Relaxed structures: Ga4Al3As7

The Al and Ga atoms of Ga4Al3As7 were arranged in different patterns on the sites that they share. All patterns used one cell of 14 atoms with 7 of these sites, and the atoms and the lattice relaxed.

Ga4Al3As7 (C2), C2 order with 62% unlike pairs, relaxed in LDA (SIESTA):
{"group": "C2", "cell": {"a": 12.636, "b": 5.649, "c": 8.933, "beta": 98.12}, "sites": [["Al", "2a", 0, 0.7154, 0], ["Al", "4c", 0.1429, 0.714, 0.4286], ["As", "2b", 0, 0.4643, 0.5], ["As", "4c", 0.0714, 0.9643, 0.2145], ["As", "4c", 0.1427, 0.4646, 0.9285], ["As", "4c", 0.2143, 0.9639, 0.6429], ["Ga", "4c", 0.0716, 0.2141, 0.7144], ["Ga", "4c", 0.2142, 0.2142, 0.1425]]}

Ga4Al3As7 (P1), relaxed in LDA (SIESTA):
14
Lattice="6.317 -2.8249 0.0001 6.3171 2.8251 0.0001 -1.264 0 8.8434" pbc="T T T"
As 4.421 -0.2 0.631
Ga 2.525 1.211 1.268
As 0.63 -0.204 1.893
Ga 5.055 -1.612 2.527
As 9.477 -0.199 3.159
Ga 7.579 1.212 3.788
As 5.683 -0.2 4.421
Al 3.787 1.212 5.052
As 1.897 -0.205 5.687
Ga 6.318 -1.617 6.312
As 10.738 -0.203 6.948
Al 8.841 1.206 7.583
As 6.948 -0.206 8.212
Al 5.054 1.208 8.842

Ga4Al3As7 (C2), C2 order with 48% unlike pairs, relaxed in PBEsol (GPAW):
{"group": "C2", "cell": {"a": 12.721, "b": 5.689, "c": 8.991, "beta": 98.12}, "sites": [["Al", "2b", 0, 0.5706, 0.5], ["Al", "4c", 0.2143, 0.071, 0.6427], ["As", "2a", 0, 0.3217, 0], ["As", "4c", 0.0716, 0.8212, 0.7136], ["As", "4c", 0.143, 0.3217, 0.429], ["As", "4c", 0.2144, 0.8211, 0.1435], ["Ga", "4c", 0.0712, 0.0712, 0.2141], ["Ga", "4c", 0.143, 0.5719, 0.9287]]}

Ga4Al3As7 (C2), C2 order with 48% unlike pairs, relaxed in LDA (SIESTA):
{"group": "C2", "cell": {"a": 12.635, "b": 5.65, "c": 8.932, "beta": 98.13}, "sites": [["Al", "2b", 0, 0.5702, 0.5], ["Al", "4c", 0.2143, 0.0708, 0.643], ["As", "2a", 0, 0.3221, 0], ["As", "4c", 0.0715, 0.8211, 0.7141], ["As", "4c", 0.1429, 0.3208, 0.4285], ["As", "4c", 0.2144, 0.8219, 0.1432], ["Ga", "4c", 0.0711, 0.0712, 0.2136], ["Ga", "4c", 0.143, 0.5723, 0.929]]}
